Crystal record: AlIn3PAs2Sb (Pm)

AlIn3PAs2Sb was modelled from In4PAs2Sb (Pmm2; itself made from In4PAs3 by substitution) by replacing 25% of the In by Al in an ordered pattern.

We optimised the atoms and lattice with plane-wave PBE in VASP, keeping the symmetry. For comparison we relaxed it with the machine-learned potential MACE-MPA-0.

Computing times, on virtual CPUs of a shared server
Method | k-points | One run
PBE (VASP) | 6×3×4 | 2.1 min on 1 CPU
MACE-MPA-0 | n/a | under 1 s on 1 CPU
One run is the wall time to compute the 8-atom cell from scratch, at fixed geometry with those k-points, plus any analysis of its bands, orbitals and charges, which differs between methods.

The formation energy's elemental references include orthorhombic P.

The crystal is monoclinic, Pm (No. 6), with a = 6.114 Å, b = 4.321 Å, c = 8.694 Å, β = 90.3°. Its sites are P 1a (0.761, 0, 0.513); As 1b (0.222, 1/2, 0.737), 1b (0.260, 1/2, 0.261); Al 1a (0.002, 0, 0.729); In 1b (0.468, 1/2, 0.993), 1a (0.004, 0, 0.269), 1b (0.520, 1/2, 0.510); Sb 1a (0.762, 0, 0.988). Al has 2 As at 2.54, 1 P at 2.38 and 1 Sb at 2.69 Å.

Formation energy (eV/atom): PBE gives −0.239, MACE-MPA-0 gives −0.246
Volume per atom (Å³): PBE gives 28.71, MACE-MPA-0 gives 28.51
Bulk modulus (GPa): PBE gives 51, MACE-MPA-0 gives 56

It has no band gap in PBE. The tight-binding model GFN1-xTB has no result, as it failed a test of convergence.

At 0 K, PBE finds no imaginary vibration at the zone centre. Its PBE energy of mixing from In4PAs2Sb and Al4PAs2Sb in the Pmm2 structure is +7 meV/atom.